Relaxed structures: SnGe7

In SnGe7, one Ge atom in 28 (site 7 of 7) was replaced by Al or Si. All runs used one cell of 32 atoms, in which the atoms and the lattice relaxed.

SnGe7 (started in Imm2), relaxed in optB88-vdW (CP2K):
{"group": "Cm", "cell": {"a": 8.347, "b": 27.4, "c": 4.17, "beta": 119.97}, "sites": [["Ge", "4b", 0.001, 0.0725, 0.0009], ["Ge", "4b", 0.1583, 0.2975, 0.6583], ["Ge", "4b", 0.177, 0.2055, 0.6771], ["Ge", "4b", 0.3272, 0.4538, 0.3271], ["Ge", "4b", 0.338, 0.0465, 0.3379], ["Ge", "4b", 0.4977, 0.0794, 0.9977], ["Ge", "4b", 0.498, 0.1722, 0.998], ["Sn", "4b", 0.0027, 0.1694, 0.0029]]}

Al substituting for Ge (site 7 of 7) in SnGe7 (Imm2), 1 in 28, relaxed in r2SCAN (our DFT code):
32
Lattice="-8.1475 0.0002 0.0004 4.0734 -0.0016 7.0775 -2.0375 13.4813 3.5362" pbc="T T T"
Ge -4.04 1.276 2.388
Ge -0.034 1.275 2.387
Ge -6.113 2.116 3.528
Ge -6.114 4.613 3.522
Ge -2.034 4.623 3.495
Ge -6.122 11.519 3.536
Ge -2.027 11.521 3.538
Ge -2.035 2.153 3.553
Sn -6.099 8.917 3.559
Sn -2.049 8.921 3.566
Ge -4.069 5.437 4.652
Ge -0.005 5.464 4.654
Ge -4.076 7.885 4.797
Ge 0.002 7.923 4.797
Al -2.038 1.237 5.854
Ge 2.037 1.266 5.893
Ge -6.101 12.248 5.922
Ge -2.048 12.252 5.921
Ge -4.069 8.842 7.047
Ge -4.058 1.936 7.091
Ge -0.016 1.934 7.089
Sn -4.092 4.531 7.104
Sn 0.016 4.529 7.097
Ge -0.006 8.87 7.06
Ge -4.072 11.325 7.062
Ge -0.003 11.37 7.058
Ge -2.037 8.006 8.191
Ge 2.036 8.039 8.188
Ge -2.035 5.546 8.327
Ge 2.033 5.597 8.328
Ge -4.075 12.245 9.373
Ge -0.001 12.258 9.402

Al substituting for Ge (site 7 of 7) in SnGe7 (Imm2), 1 in 28, relaxed in PBEsol (our DFT code):
32
Lattice="-8.1395 0.0002 0.0006 4.0692 -0.0019 7.0696 -2.0354 13.4644 3.5317" pbc="T T T"
Ge -4.035 1.275 2.392
Ge -0.035 1.273 2.39
Ge -6.107 2.114 3.524
Ge -2.032 2.156 3.549
Ge -6.11 4.605 3.517
Ge -2.031 4.62 3.488
Ge -6.117 11.516 3.533
Ge -2.024 11.517 3.534
Sn -6.092 8.914 3.558
Sn -2.049 8.918 3.565
Ge -4.065 5.422 4.648
Ge -0.005 5.454 4.651
Ge -4.072 7.868 4.79
Ge 0.001 7.912 4.791
Al -2.037 1.236 5.842
Ge 2.035 1.267 5.884
Ge -6.095 12.233 5.918
Ge -2.047 12.237 5.917
Ge -4.063 8.83 7.036
Ge -4.068 11.306 7.048
Ge -0.004 11.355 7.048
Ge -4.052 1.921 7.086
Ge -0.018 1.918 7.084
Sn -4.088 4.516 7.099
Sn 0.016 4.513 7.091
Ge -0.007 8.862 7.051
Ge -2.034 7.999 8.184
Ge 2.034 8.037 8.179
Ge -2.032 5.54 8.317
Ge 2.03 5.595 8.314
Ge -4.071 12.226 9.355
Ge -0.001 12.244 9.386

Al substituting for Ge (site 7 of 7) in SnGe7 (Imm2), 1 in 28, relaxed in optB88-vdW (CP2K):
32
Lattice="-8.3148 -0.0001 0.0006 4.1569 -0.0006 7.2158 -2.0789 13.7544 3.607" pbc="T T T"
Ge -4.121 1.305 2.431
Ge -0.037 1.304 2.429
Ge -6.238 2.157 3.596
Ge -2.077 2.187 3.64
Ge -6.24 4.706 3.592
Ge -2.075 4.712 3.569
Sn -6.227 9.1 3.632
Sn -2.089 9.104 3.637
Ge -6.251 11.75 3.604
Ge -2.064 11.752 3.605
Ge -4.153 5.552 4.749
Ge -0.005 5.574 4.753
Ge -4.159 8.056 4.886
Ge 0.001 8.088 4.887
Al -2.08 1.263 5.97
Ge 2.078 1.295 6.012
Ge -6.225 12.497 6.038
Ge -2.09 12.5 6.037
Ge -4.126 1.974 7.219
Ge -0.032 1.972 7.217
Sn -4.173 4.621 7.244
Sn 0.015 4.619 7.24
Ge -4.153 9.023 7.188
Ge -0.005 9.049 7.199
Ge -4.156 11.557 7.204
Ge -0.002 11.6 7.197
Ge -2.078 8.169 8.358
Ge 2.078 8.197 8.355
Ge -2.076 5.655 8.486
Ge 2.076 5.697 8.487
Ge -4.158 12.514 9.557
Ge -0.001 12.508 9.588

Si substituting for Ge (site 7 of 7) in SnGe7 (Imm2), 1 in 28, relaxed in r2SCAN (our DFT code):
32
Lattice="-8.1538 0 0 4.0769 0.0006 7.0766 -2.0385 13.4083 3.5394" pbc="T T T"
Ge -4.078 1.246 2.392
Ge 0.002 1.246 2.392
Ge -6.115 2.131 3.523
Ge -6.114 4.62 3.527
Ge -2.039 4.609 3.534
Sn -2.034 8.87 3.55
Ge -6.121 11.479 3.543
Ge -2.033 11.477 3.542
Ge -2.039 2.114 3.558
Sn -6.12 8.872 3.554
Ge -4.077 5.442 4.654
Ge 0 5.432 4.654
Ge -4.076 7.906 4.797
Ge -0.001 7.892 4.798
Si -2.038 1.238 5.858
Ge 2.038 1.239 5.852
Ge -6.117 12.163 5.93
Ge -2.037 12.16 5.93
Ge -4.049 1.927 7.068
Ge -0.028 1.927 7.069
Sn -4.071 4.536 7.089
Sn -0.006 4.536 7.091
Ge -4.079 8.795 7.069
Ge 0.002 8.787 7.065
Ge -4.078 11.287 7.066
Ge 0.001 11.276 7.063
Ge -2.039 7.978 8.192
Ge 2.039 7.962 8.192
Ge -2.039 5.518 8.337
Ge 2.039 5.494 8.337
Ge -4.077 12.214 9.39
Ge 0 12.171 9.393

Si substituting for Ge (site 7 of 7) in SnGe7 (Imm2), 1 in 28, relaxed in PBEsol (our DFT code):
32
Lattice="-8.1508 -0.0001 -0.0001 4.0754 0.0006 7.0707 -2.0376 13.3859 3.5364" pbc="T T T"
Ge -4.077 1.245 2.394
Ge 0.001 1.245 2.395
Ge -6.112 2.129 3.518
Ge -6.112 4.612 3.524
Ge -2.039 4.6 3.532
Sn -2.033 8.865 3.548
Ge -6.119 11.472 3.541
Ge -2.032 11.471 3.539
Ge -2.038 2.112 3.555
Sn -6.118 8.867 3.553
Ge -4.075 5.43 4.651
Ge 0 5.418 4.652
Ge -4.074 7.893 4.792
Ge -0.001 7.877 4.792
Si -2.038 1.239 5.849
Ge 2.038 1.239 5.842
Ge -6.114 12.141 5.929
Ge -2.036 12.138 5.929
Ge -4.047 1.911 7.062
Ge -0.029 1.911 7.063
Sn -4.068 4.519 7.084
Sn -0.007 4.518 7.088
Ge -4.078 8.78 7.064
Ge 0.003 8.772 7.059
Ge -4.077 11.267 7.059
Ge 0.002 11.255 7.055
Ge -2.038 7.97 8.187
Ge 2.038 7.95 8.186
Ge -2.039 5.511 8.329
Ge 2.039 5.485 8.329
Ge 0 12.148 9.381
Ge -4.075 12.194 9.376

Si substituting for Ge (site 7 of 7) in SnGe7 (Imm2), 1 in 28, relaxed in optB88-vdW (CP2K):
32
Lattice="-8.3214 -0.0001 -0.0001 4.1608 0.001 7.2146 -2.0802 13.6773 3.6091" pbc="T T T"
Ge -4.164 1.272 2.438
Ge 0.003 1.272 2.438
Ge -6.24 2.174 3.591
Ge -2.081 2.152 3.634
Ge -6.24 4.713 3.595
Ge -2.081 4.698 3.606
Sn -6.247 9.052 3.626
Sn -2.074 9.05 3.618
Ge -6.248 11.706 3.612
Ge -2.073 11.705 3.609
Ge -4.161 5.554 4.749
Ge 0.001 5.541 4.751
Ge -4.159 8.076 4.885
Ge -0.002 8.056 4.886
Si -2.08 1.265 5.973
Ge 2.08 1.265 5.965
Ge -6.242 12.405 6.046
Ge -2.078 12.401 6.045
Ge -4.125 1.969 7.2
Ge -0.036 1.969 7.201
Sn -4.152 4.625 7.228
Sn -0.007 4.625 7.233
Ge -4.163 8.973 7.209
Ge 0.002 8.962 7.203
Ge -4.162 11.517 7.206
Ge 0.002 11.501 7.201
Ge -2.08 8.14 8.358
Ge 2.081 8.117 8.356
Ge -2.082 5.625 8.494
Ge 2.083 5.592 8.496
Ge 0 12.414 9.577
Ge -4.16 12.47 9.575
